Relaxed structures: Sc4RhZnGa2

One point defect at a time was put into Sc4RhZnGa2: Zn vacancy; Ga vacancy; Ga-on-Rh antisite. The perfect cell has 32 atoms. Its lattice was held, and the atoms relaxed.

Sc4RhZnGa2 (R-3m), relaxed in r2SCAN:
{"group": "R-3m", "cell": {"a": 4.68, "c": 22.847}, "sites": [["Ga", "6c", 0, 0, 0.2479], ["Rh", "3a", 0, 0, 0], ["Sc", "6c", 0, 0, 0.1222], ["Sc", "6c", 0, 0, 0.3728], ["Zn", "3b", 0, 0, 0.5]]}

Sc4RhZnGa2 (R-3m), relaxed in PBEsol:
{"group": "R-3m", "cell": {"a": 4.64, "c": 22.652}, "sites": [["Ga", "6c", 0, 0, 0.2479], ["Rh", "3a", 0, 0, 0], ["Sc", "6c", 0, 0, 0.1223], ["Sc", "6c", 0, 0, 0.373], ["Zn", "3b", 0, 0, 0.5]]}

Sc4RhZnGa2 (R-3m), relaxed in r2SCAN+SOC:
{"group": "R-3m", "cell": {"a": 4.68, "c": 22.846}, "sites": [["Ga", "6c", 0, 0, 0.2479], ["Rh", "3a", 0, 0, 0], ["Sc", "6c", 0, 0, 0.1222], ["Sc", "6c", 0, 0, 0.3728], ["Zn", "3b", 0, 0, 0.5]]}

A neutral Zn vacancy in Sc4RhZnGa2 (R-3m), 32-atom cell, relaxed in r2SCAN:
{"group": "R-3m", "cell": {"a": 9.361, "c": 22.847}, "sites": [["Ga", "6c", 0, 0, 0.2521], ["Ga", "18h", 0.0014, 0.5007, 0.7474], ["Rh", "3b", 0, 0, 0.5], ["Rh", "9d", 0, 0.5, 0.5], ["Sc", "6c", 0, 0, 0.1253], ["Sc", "6c", 0, 0, 0.3775], ["Sc", "18h", 0.0008, 0.5004, 0.8728], ["Sc", "18h", 0.0059, 0.503, 0.623], ["Zn", "9e", 0, 0.5, 0]]}

A neutral Zn vacancy in Sc4RhZnGa2 (R-3m), 32-atom cell, relaxed in PBEsol:
{"group": "R-3m", "cell": {"a": 9.28, "c": 22.652}, "sites": [["Ga", "6c", 0, 0, 0.2522], ["Ga", "18h", 0.0003, 0.5001, 0.2522], ["Rh", "3b", 0, 0, 0.5], ["Rh", "9d", 0, 0.5, 0.5], ["Sc", "6c", 0, 0, 0.1248], ["Sc", "6c", 0, 0, 0.377], ["Sc", "18h", 0.0015, 0.5007, 0.873], ["Sc", "18h", 0.007, 0.5035, 0.6233], ["Zn", "9e", 0, 0.5, 0]]}

A neutral Ga vacancy in Sc4RhZnGa2 (R-3m), 32-atom cell, relaxed in r2SCAN:
{"group": "R3m", "cell": {"a": 9.361, "c": 22.847}, "sites": [["Ga", "3a", 0, 0, 0.7466], ["Ga", "9b", 0.1671, 0.3341, 0.5807], ["Ga", "9b", 0.1696, 0.3391, 0.0865], ["Rh", "3a", 0, 0, 0.9948], ["Rh", "9b", 0.1706, 0.3413, 0.336], ["Sc", "3a", 0, 0, 0.1234], ["Sc", "3a", 0, 0, 0.365], ["Sc", "3a", 0, 0, 0.6244], ["Sc", "3a", 0, 0, 0.8757], ["Sc", "9b", 0.0176, 0.5088, 0.8808], ["Sc", "9b", 0.1667, 0.3334, 0.4563], ["Sc", "9b", 0.1677, 0.3355, 0.9601], ["Sc", "9b", 0.1678, 0.3355, 0.7064], ["Zn", "3a", 0, 0, 0.4976], ["Zn", "9b", 0.1689, 0.3377, 0.8349]]}

A neutral Ga vacancy in Sc4RhZnGa2 (R-3m), 32-atom cell, relaxed in PBEsol:
{"group": "R3m", "cell": {"a": 9.28, "c": 22.652}, "sites": [["Ga", "3a", 0, 0, 0.7482], ["Ga", "9b", 0.0009, 0.5004, 0.2472], ["Ga", "9b", 0.169, 0.3381, 0.0862], ["Rh", "3a", 0, 0, 0.9968], ["Rh", "9b", 0.1706, 0.3413, 0.3359], ["Sc", "3a", 0, 0, 0.1237], ["Sc", "3a", 0, 0, 0.3652], ["Sc", "3a", 0, 0, 0.6248], ["Sc", "3a", 0, 0, 0.8767], ["Sc", "9b", 0.0011, 0.5006, 0.123], ["Sc", "9b", 0.0178, 0.5089, 0.8803], ["Sc", "9b", 0.1677, 0.3354, 0.7063], ["Sc", "9b", 0.1681, 0.3363, 0.9597], ["Zn", "3a", 0, 0, 0.4985], ["Zn", "9b", 0.1675, 0.3351, 0.834]]}

A neutral Ga-on-Rh antisite in Sc4RhZnGa2 (R-3m), 32-atom cell, relaxed in r2SCAN:
{"group": "R-3m", "cell": {"a": 9.361, "c": 22.847}, "sites": [["Ga", "3a", 0, 0, 0], ["Ga", "6c", 0, 0, 0.2489], ["Ga", "18h", 0.0003, 0.5002, 0.753], ["Rh", "9e", 0, 0.5, 0], ["Sc", "6c", 0, 0, 0.1246], ["Sc", "6c", 0, 0, 0.3737], ["Sc", "18h", 0.0004, 0.5002, 0.1221], ["Sc", "18h", 0.0046, 0.5023, 0.373], ["Zn", "3b", 0, 0, 0.5], ["Zn", "9d", 0, 0.5, 0.5]]}

A neutral Ga-on-Rh antisite in Sc4RhZnGa2 (R-3m), 32-atom cell, relaxed in PBEsol:
{"group": "R-3m", "cell": {"a": 9.28, "c": 22.652}, "sites": [["Ga", "3a", 0, 0, 0], ["Ga", "6c", 0, 0, 0.2488], ["Ga", "18h", 0.0007, 0.5004, 0.7528], ["Rh", "9e", 0, 0.5, 0], ["Sc", "6c", 0, 0, 0.1247], ["Sc", "6c", 0, 0, 0.3738], ["Sc", "18h", 0.0005, 0.5002, 0.1223], ["Sc", "18h", 0.0045, 0.5022, 0.3732], ["Zn", "3b", 0, 0, 0.5], ["Zn", "9d", 0, 0.5, 0.5]]}

A neutral Ga-on-Rh antisite in Sc4RhZnGa2 (R-3m), 32-atom cell, relaxed in r2SCAN+SOC:
{"group": "R-3m", "cell": {"a": 9.36, "c": 22.846}, "sites": [["Ga", "3a", 0, 0, 0], ["Ga", "6c", 0, 0, 0.2489], ["Ga", "18h", 0.0003, 0.5002, 0.753], ["Rh", "9e", 0, 0.5, 0], ["Sc", "6c", 0, 0, 0.1246], ["Sc", "6c", 0, 0, 0.3737], ["Sc", "18h", 0.0005, 0.5003, 0.1221], ["Sc", "18h", 0.0046, 0.5023, 0.373], ["Zn", "3b", 0, 0, 0.5], ["Zn", "9d", 0, 0.5, 0.5]]}
